Relaxed structures: Ba2Cd2As3

One point defect at a time was put into Ba2Cd2As3: As vacancy (7-fold site); As vacancy (3-fold site); As vacancy (8-fold site). The perfect cell has 42 atoms. Its lattice was held, and the atoms relaxed.

Ba2Cd2As3 (C2/m), relaxed in r2SCAN:
{"group": "C2/m", "cell": {"a": 17.329, "b": 4.584, "c": 12.819, "beta": 126.66}, "sites": [["As", "4i", 0.0717, 0.5, 0.6166], ["As", "4i", 0.115, 0, 0.9605], ["As", "4i", 0.1514, 0.5, 0.2988], ["Ba", "4i", 0.1075, 0, 0.4522], ["Ba", "4i", 0.2313, 0, 0.832], ["Cd", "4i", 0.041, 0.5, 0.8146], ["Cd", "4i", 0.0893, 0, 0.1513]]}

Ba2Cd2As3 (C2/m), relaxed in PBEsol:
{"group": "C2/m", "cell": {"a": 17.047, "b": 4.531, "c": 12.647, "beta": 126.79}, "sites": [["As", "4i", 0.0738, 0.5, 0.6173], ["As", "4i", 0.1164, 0, 0.9611], ["As", "4i", 0.152, 0.5, 0.3006], ["Ba", "4i", 0.1064, 0, 0.4503], ["Ba", "4i", 0.232, 0, 0.8322], ["Cd", "4i", 0.0427, 0.5, 0.8137], ["Cd", "4i", 0.089, 0, 0.1514]]}

Ba2Cd2As3 (C2/m), relaxed in r2SCAN+D4:
{"group": "C2/m", "cell": {"a": 17.256, "b": 4.568, "c": 12.771, "beta": 126.69}, "sites": [["As", "4i", 0.072, 0.5, 0.6168], ["As", "4i", 0.1153, 0, 0.9608], ["As", "4i", 0.1518, 0.5, 0.2995], ["Ba", "4i", 0.1077, 0, 0.4523], ["Ba", "4i", 0.2313, 0, 0.8319], ["Cd", "4i", 0.0412, 0.5, 0.8146], ["Cd", "4i", 0.0895, 0, 0.1515]]}

A neutral As vacancy (7-fold site) in Ba2Cd2As3 (C2/m), 42-atom cell, spin-polarized, relaxed in r2SCAN:
41
Lattice="8.6644 -6.8758 0.0011 -8.6644 -6.8758 -0.0011 -1.0093 -6.8758 -10.2835" pbc="T T T"
As -3.236 -16.043 -9.906
As 5.342 -13.758 -9.886
As -3.322 -11.453 -9.887
Cd -0.596 -16.043 -8.792
Cd -0.619 -11.455 -8.728
Cd -0.619 -6.881 -8.728
Ba 2.373 -9.168 -8.581
Ba 2.397 -13.708 -8.508
Ba -6.267 -11.503 -8.509
Cd -3.132 -13.758 -8.397
Cd 5.532 -11.453 -8.396
Cd -3.144 -9.168 -8.382
As -0.65 -18.319 -7.243
As -0.65 -13.768 -7.243
As -0.676 -9.168 -7.21
As -5.165 -13.76 -6.372
As 3.499 -11.452 -6.371
As -5.184 -9.168 -6.372
Ba 6.03 -9.168 -5.654
Ba -2.614 -11.462 -5.626
Ba -2.614 -6.873 -5.626
Ba 1.572 -9.168 -4.675
Ba 1.596 -13.746 -4.637
Ba -7.069 -11.466 -4.638
As 4.104 -11.442 -3.915
As -4.537 -9.168 -3.942
As 4.104 -6.893 -3.915
As -0.359 -11.435 -3.059
As -0.359 -6.9 -3.059
As -0.382 -2.292 -3.084
Cd 2.089 -11.376 -1.854
Cd -6.569 -9.168 -1.904
Cd 2.089 -6.959 -1.854
Ba -3.385 -11.451 -1.731
Ba 5.301 -9.168 -1.745
Ba -3.385 -6.884 -1.731
Cd -0.399 -13.738 -1.567
Cd -0.399 -4.598 -1.567
Cd -0.079 -9.168 -1.419
As -6.397 -6.854 -0.423
As 2.267 -4.605 -0.421

A neutral As vacancy (7-fold site) in Ba2Cd2As3 (C2/m), 42-atom cell, spin-polarized, relaxed in PBEsol:
41
Lattice="8.5236 -6.7971 -0.0174 -8.5236 -6.7971 0.0174 -0.971 -6.7971 -10.1266" pbc="T T T"
As -3.172 -15.86 -9.768
As 5.262 -13.595 -9.755
As -3.262 -11.328 -9.737
Cd -0.571 -15.86 -8.64
Cd -0.591 -11.326 -8.594
Cd -0.591 -6.8 -8.594
Ba 2.35 -9.063 -8.467
Ba 2.372 -13.565 -8.387
Ba -6.152 -11.358 -8.37
Cd -3.091 -13.605 -8.256
Cd 5.432 -11.318 -8.273
Cd -3.107 -9.063 -8.244
As -0.624 -18.112 -7.107
As -0.624 -13.608 -7.107
As -0.649 -9.063 -7.087
As -5.098 -13.605 -6.273
As 3.425 -11.318 -6.29
As -5.112 -9.063 -6.271
Ba -2.566 -11.33 -5.557
Ba 5.938 -9.063 -5.592
Ba -2.566 -6.796 -5.557
Ba 1.588 -13.591 -4.552
Ba 1.558 -9.063 -4.598
Ba -6.936 -11.332 -4.535
As 4.068 -11.311 -3.856
As -4.43 -9.063 -3.859
As 4.068 -6.815 -3.856
As -0.37 -2.266 -3.051
As -0.351 -11.301 -3.035
As -0.351 -6.825 -3.035
Cd -6.427 -9.063 -1.867
Cd 2.081 -11.237 -1.841
Cd 2.081 -6.888 -1.841
Ba -3.318 -11.322 -1.698
Ba 5.228 -9.063 -1.717
Ba -3.318 -6.804 -1.698
Cd -0.381 -13.579 -1.543
Cd -0.381 -4.547 -1.543
Cd -0.065 -9.063 -1.405
As -6.271 -6.767 -0.396
As 2.253 -4.561 -0.414

A neutral As vacancy (7-fold site) in Ba2Cd2As3 (C2/m), 42-atom cell, spin-polarized, relaxed in r2SCAN+D4:
41
Lattice="8.628 -6.8513 -0.0027 -8.628 -6.8513 0.0027 -1.0007 -6.8513 -10.2402" pbc="T T T"
As -3.219 -15.986 -9.866
As 5.321 -13.709 -9.85
As -3.307 -11.413 -9.848
Cd -0.581 -15.986 -8.757
Cd -0.611 -11.414 -8.69
Cd -0.611 -6.856 -8.69
Ba 2.389 -13.665 -8.477
Ba -6.239 -11.457 -8.474
Ba 2.368 -9.135 -8.547
Cd -3.12 -13.709 -8.36
Cd 5.508 -11.412 -8.363
Cd -3.129 -9.135 -8.345
As -0.642 -18.254 -7.206
As -0.642 -13.719 -7.206
As -0.668 -9.135 -7.173
As -5.146 -13.71 -6.347
As 3.482 -11.411 -6.349
As -5.164 -9.135 -6.344
Ba -2.6 -11.422 -5.6
Ba 6.009 -9.135 -5.633
Ba -2.6 -6.849 -5.6
Ba 1.567 -9.135 -4.659
Ba 1.59 -13.695 -4.617
Ba -7.038 -11.426 -4.615
As 4.092 -11.401 -3.899
As -4.512 -9.135 -3.921
As 4.092 -6.869 -3.899
As -0.357 -11.393 -3.052
As -0.357 -6.878 -3.052
As -0.382 -2.284 -3.078
Cd -6.539 -9.135 -1.893
Cd 2.084 -11.326 -1.839
Cd 2.084 -6.944 -1.839
Ba -3.37 -11.41 -1.724
Ba 5.274 -9.135 -1.738
Ba -3.37 -6.86 -1.724
Cd -0.398 -13.689 -1.563
Cd -0.398 -4.581 -1.563
Cd -0.079 -9.135 -1.414
As -6.367 -6.829 -0.416
As 2.261 -4.59 -0.419

A neutral As vacancy (3-fold site) in Ba2Cd2As3 (C2/m), 42-atom cell, relaxed in r2SCAN:
41
Lattice="8.6644 -6.8758 0.0011 -8.6644 -6.8758 -0.0011 -1.0093 -6.8758 -10.2835" pbc="T T T"
As -3.267 -16.043 -9.865
As 5.395 -13.765 -9.914
As -3.269 -11.446 -9.915
Cd -0.582 -16.043 -8.7
Cd -0.576 -11.474 -8.678
Cd -0.576 -6.862 -8.678
Ba 2.395 -13.752 -8.562
Ba -6.269 -11.459 -8.563
Ba 2.374 -9.168 -8.586
Cd -3.091 -13.723 -8.411
Cd 5.574 -11.488 -8.41
Cd -3.101 -9.168 -8.39
As -0.647 -18.316 -7.156
As -0.647 -13.771 -7.156
As -0.648 -9.168 -7.182
As -5.131 -13.761 -6.366
As 3.534 -11.451 -6.365
As -5.171 -9.168 -6.375
Ba 5.939 -9.168 -5.734
Ba -2.615 -11.443 -5.623
Ba -2.615 -6.892 -5.623
Ba 1.683 -13.687 -4.663
Ba -6.981 -11.524 -4.664
Ba 1.625 -9.168 -4.655
As 4.188 -11.449 -3.919
As -4.699 -9.168 -3.911
As 4.188 -6.886 -3.919
As -0.33 -11.459 -3.092
As -0.33 -6.876 -3.092
Cd 2.139 -11.464 -1.872
Cd -7.215 -9.168 -1.892
Cd 2.139 -6.872 -1.872
Ba -3.385 -11.438 -1.743
Ba 5.281 -9.168 -1.731
Ba -3.385 -6.897 -1.743
Cd -0.334 -13.694 -1.551
Cd -0.375 -9.168 -1.55
Cd -0.334 -4.642 -1.551
As 2.324 -9.168 -0.404
As -6.367 -6.907 -0.394
As 2.297 -4.553 -0.393

A neutral As vacancy (3-fold site) in Ba2Cd2As3 (C2/m), 42-atom cell, relaxed in PBEsol:
41
Lattice="8.5236 -6.7971 -0.0174 -8.5236 -6.7971 0.0174 -0.971 -6.7971 -10.1266" pbc="T T T"
As 5.313 -13.61 -9.781
As -3.21 -11.313 -9.763
As -3.214 -15.86 -9.718
Cd -0.567 -15.86 -8.57
Cd -0.559 -11.339 -8.55
Cd -0.559 -6.786 -8.55
Ba 2.347 -9.063 -8.455
Ba 2.365 -13.595 -8.442
Ba -6.158 -11.328 -8.424
Cd -3.055 -13.568 -8.267
Cd 5.469 -11.355 -8.285
Cd -3.07 -9.063 -8.246
As -0.625 -9.063 -7.051
As -0.623 -18.109 -7.032
As -0.624 -13.611 -7.032
As -5.062 -13.608 -6.265
As 3.461 -11.315 -6.282
As -5.109 -9.063 -6.263
Ba 5.865 -9.063 -5.662
Ba -2.568 -11.311 -5.549
Ba -2.568 -6.815 -5.549
Ba 1.659 -13.526 -4.589
Ba -6.865 -11.396 -4.572
Ba 1.612 -9.063 -4.569
As 4.154 -11.32 -3.864
As 4.154 -6.806 -3.864
As -4.617 -9.063 -3.806
As -0.317 -11.337 -3.064
As -0.317 -6.789 -3.064
Cd 2.136 -11.338 -1.858
Cd -6.992 -9.063 -1.877
Cd 2.136 -6.788 -1.858
Ba -3.309 -11.316 -1.708
Ba 5.2 -9.063 -1.715
Ba -3.309 -6.81 -1.708
Cd -0.315 -13.571 -1.539
Cd -0.36 -9.063 -1.531
Cd -0.315 -4.555 -1.539
As 2.298 -9.063 -0.399
As -6.238 -6.832 -0.369
As 2.286 -4.496 -0.386

A neutral As vacancy (3-fold site) in Ba2Cd2As3 (C2/m), 42-atom cell, relaxed in r2SCAN+D4:
41
Lattice="8.628 -6.8513 -0.0027 -8.628 -6.8513 0.0027 -1.0007 -6.8513 -10.2402" pbc="T T T"
As 5.375 -13.715 -9.877
As -3.254 -11.406 -9.874
As -3.252 -15.986 -9.825
Cd -0.575 -15.986 -8.662
Cd -0.571 -11.432 -8.643
Cd -0.571 -6.838 -8.643
Ba 2.389 -13.701 -8.526
Ba -6.239 -11.42 -8.524
Ba 2.369 -9.135 -8.548
Cd -3.078 -13.677 -8.372
Cd 5.55 -11.445 -8.375
Cd -3.09 -9.135 -8.353
As -0.639 -18.252 -7.119
As -0.639 -13.721 -7.119
As -0.642 -9.135 -7.145
As -5.109 -13.714 -6.339
As 3.519 -11.408 -6.342
As -5.153 -9.135 -6.346
Ba 5.931 -9.135 -5.698
Ba -2.602 -11.401 -5.596
Ba -2.602 -6.869 -5.596
Ba 1.672 -13.637 -4.646
Ba -6.956 -11.484 -4.644
Ba 1.62 -9.135 -4.637
As 4.177 -11.408 -3.902
As -4.682 -9.135 -3.883
As 4.177 -6.862 -3.902
As -0.33 -11.419 -3.086
As -0.33 -6.851 -3.086
Cd 2.133 -11.424 -1.865
Cd -7.165 -9.135 -1.889
Cd 2.133 -6.846 -1.865
Ba -3.369 -11.398 -1.735
Ba 5.265 -9.135 -1.727
Ba -3.369 -6.873 -1.735
Cd -0.337 -13.659 -1.557
Cd -0.337 -4.611 -1.557
Cd -0.372 -9.135 -1.545
As 2.319 -9.135 -0.4
As -6.338 -6.884 -0.389
As 2.29 -4.535 -0.392

A neutral As vacancy (8-fold site) in Ba2Cd2As3 (C2/m), 42-atom cell, relaxed in r2SCAN:
41
Lattice="8.6644 -6.8758 0.0011 -8.6644 -6.8758 -0.0011 -1.0093 -6.8758 -10.2835" pbc="T T T"
As -3.3 -16.08 -9.896
As -3.3 -11.423 -9.896
As 5.388 -13.752 -9.834
Cd -0.637 -16.046 -8.728
Cd -0.637 -11.457 -8.728
Cd -0.613 -6.876 -8.708
Ba 2.355 -13.752 -8.555
Ba -6.31 -11.432 -8.628
Ba 2.354 -9.196 -8.627
Cd -3.196 -13.752 -8.428
Cd 5.556 -11.458 -8.364
Cd -3.108 -9.17 -8.365
As -0.63 -18.334 -7.178
As -0.693 -13.752 -7.213
As -0.63 -9.169 -7.178
As 3.5 -11.375 -6.338
As -5.164 -9.253 -6.339
Ba -2.598 -11.502 -5.608
Ba 6.067 -9.126 -5.607
Ba -2.584 -6.876 -5.619
Ba 1.616 -13.752 -4.66
Ba -7.089 -11.448 -4.594
Ba 1.576 -9.18 -4.593
As 4.021 -6.876 -3.994
As 4.184 -11.465 -3.94
As -4.481 -9.163 -3.941
As -0.331 -11.475 -3.075
As -0.331 -2.277 -3.075
As -0.337 -6.876 -3.048
Cd 2.135 -11.464 -1.906
Cd -6.529 -9.163 -1.907
Cd 2.221 -6.876 -1.939
Ba -3.393 -11.536 -1.759
Ba 5.271 -9.092 -1.758
Ba -3.363 -6.876 -1.732
Cd -0.399 -9.174 -1.56
Cd -0.399 -4.577 -1.56
Cd -0.377 -13.752 -1.54
As 2.287 -9.177 -0.392
As -6.366 -6.876 -0.402
As 2.287 -4.575 -0.392

A neutral As vacancy (8-fold site) in Ba2Cd2As3 (C2/m), 42-atom cell, relaxed in PBEsol:
41
Lattice="8.5236 -6.7971 -0.0174 -8.5236 -6.7971 0.0174 -0.971 -6.7971 -10.1266" pbc="T T T"
As -3.255 -15.895 -9.746
As 5.304 -13.594 -9.707
As -3.255 -11.294 -9.746
Cd -0.603 -15.874 -8.587
Cd -0.603 -11.314 -8.587
Cd -0.592 -6.797 -8.57
Ba -6.206 -11.3 -8.475
Ba 2.318 -9.091 -8.492
Cd -3.053 -13.594 -8.357
Ba 2.337 -13.594 -8.427
Cd 5.444 -11.328 -8.236
Cd -3.08 -9.063 -8.218
As -0.661 -13.594 -7.074
As -0.612 -18.124 -7.043
As -0.612 -9.064 -7.043
As 3.43 -11.253 -6.261
As -5.093 -9.138 -6.244
Ba 5.976 -9.033 -5.551
Ba -2.547 -11.358 -5.533
Ba -2.546 -6.797 -5.546
Ba 1.61 -13.594 -4.567
Ba -6.959 -11.315 -4.492
Ba 1.564 -9.076 -4.509
As 3.982 -6.797 -3.98
As 4.14 -11.329 -3.878
As -4.383 -9.063 -3.86
As -0.323 -11.341 -3.044
As -0.329 -6.797 -3.023
As -0.323 -2.253 -3.044
Cd 2.135 -11.334 -1.885
Cd -6.389 -9.057 -1.868
Cd 2.206 -6.797 -1.918
Ba -3.328 -11.404 -1.727
Ba 5.196 -8.987 -1.744
Ba -3.313 -6.797 -1.707
Cd -0.364 -13.594 -1.518
Cd -0.389 -9.067 -1.538
Cd -0.389 -4.527 -1.538
As 2.268 -9.068 -0.385
As -6.245 -6.797 -0.367
As 2.268 -4.526 -0.385

A neutral As vacancy (8-fold site) in Ba2Cd2As3 (C2/m), 42-atom cell, relaxed in r2SCAN+D4:
41
Lattice="8.628 -6.8513 -0.0027 -8.628 -6.8513 0.0027 -1.0007 -6.8513 -10.2402" pbc="T T T"
As -3.286 -16.023 -9.855
As -3.286 -11.383 -9.855
As 5.365 -13.703 -9.8
Cd -0.63 -15.989 -8.691
Cd -0.63 -11.417 -8.691
Cd -0.608 -6.851 -8.672
Ba -6.278 -11.398 -8.582
Ba 2.35 -9.156 -8.585
Ba 2.349 -13.703 -8.518
Cd -3.195 -13.703 -8.38
Cd 5.53 -11.417 -8.332
Cd -3.098 -9.137 -8.329
As -0.688 -13.703 -7.181
As -0.626 -18.269 -7.143
As -0.626 -9.136 -7.143
As 3.483 -11.338 -6.315
As -5.145 -9.216 -6.312
Ba -2.584 -11.462 -5.585
Ba 6.044 -9.092 -5.587
Ba -2.569 -6.851 -5.593
Ba 1.608 -13.703 -4.643
Ba -7.057 -11.409 -4.575
Ba 1.571 -9.145 -4.578
As 4.007 -6.851 -3.987
As 4.173 -11.424 -3.924
As -4.455 -9.13 -3.921
As -0.327 -11.432 -3.068
As -0.327 -2.27 -3.068
As -0.334 -6.851 -3.039
Cd 2.133 -11.423 -1.9
Cd -6.495 -9.131 -1.897
Cd 2.216 -6.851 -1.929
Ba -3.376 -11.493 -1.753
Ba 5.252 -9.061 -1.755
Ba -3.348 -6.851 -1.723
Cd -0.395 -9.142 -1.553
Cd -0.395 -4.56 -1.553
Cd -0.376 -13.703 -1.536
As 2.284 -9.145 -0.387
As -6.337 -6.851 -0.397
As 2.284 -4.557 -0.387
